Computed properties of Pd2Cu13 (P-1)

The starting structure is a calculated one from the Alexandria database (agm003285793).

How was it computed?
The geometry is from r2SCAN (our DFT code, 500 eV cutoff) under symmetry constraints. Single-point runs followed with the hybrid HSE06 (our DFT code). Values from PBEsol (our DFT code) follow a separate relaxation.

Computing times, on virtual CPUs of a shared AMD EPYC server
Method | k-points | One run
r2SCAN (our DFT code) | 6×6×6 | 2.5 min on 2 CPUs
r2SCAN (VASP) | 6×6×6 | not given
PBEsol (our DFT code) | 6×6×6 | 1.7 min on 2 CPUs
r2SCAN+SOC (our DFT code) | 6×6×6 | 4.6 min on 8 CPUs
HSE06 (our DFT code) | 6×6×6 | 3.9 min on 12 CPUs
HISS (our DFT code) | 6×6×6 | 4.3 min on 12 CPUs
One run is the wall time to compute the 15-atom cell from scratch, at fixed geometry with those k-points, plus any analysis of its bands, orbitals and charges, which differs between methods.

HSE06 tends to make a metal's bands too wide and its moments too large, so a GGA is often nearer to measurement. The density of states is a broadened average over interpolated bands, and can be 20% or more from the value at the Fermi level itself.

Where are the atoms?
data_Pd2Cu13
_symmetry_space_group_name_H-M 'P-1'
_symmetry_Int_Tables_number 2
_cell_length_a 5.72
_cell_length_b 5.769
_cell_length_c 6.292
_cell_angle_alpha 68.12
_cell_angle_beta 68.62
_cell_angle_gamma 84.04
loop_
_atom_site_label
_atom_site_fract_x
_atom_site_fract_y
_atom_site_fract_z
Cu1 0 0 0
Cu2 0.0687 0.7419 0.3965
Cu3 0.2025 0.1945 0.2023
Cu4 0.7313 0.0606 0.4002
Cu5 0.3395 0.6715 0.0001
Cu6 0.3958 0.3961 0.3944
Cu7 0.4723 0.13 0.7971
Pd1 0.1394 0.4667 0.7916

What is known of its stability?
At 0 K, PBEsol finds no imaginary vibration at the zone centre.

What does the calculation predict?
Formation energy (eV/atom): r2SCAN gives −0.043, PBEsol gives −0.040
Volume per atom (Å³): r2SCAN gives 11.95, PBEsol gives 11.80
Bulk modulus (GPa): PBEsol gives 174
Density of states within 0.4 eV of E_F (states/eV per atom): r2SCAN gives 0.31, HSE06 gives 0.25, PBEsol gives 0.32
Shear modulus (GPa): PBEsol gives 56

It has no band gap in r2SCAN. It has none in HSE06 or HISS either. The tight-binding model GFN1-xTB disagrees on the volume per atom, giving 13.94 Å³.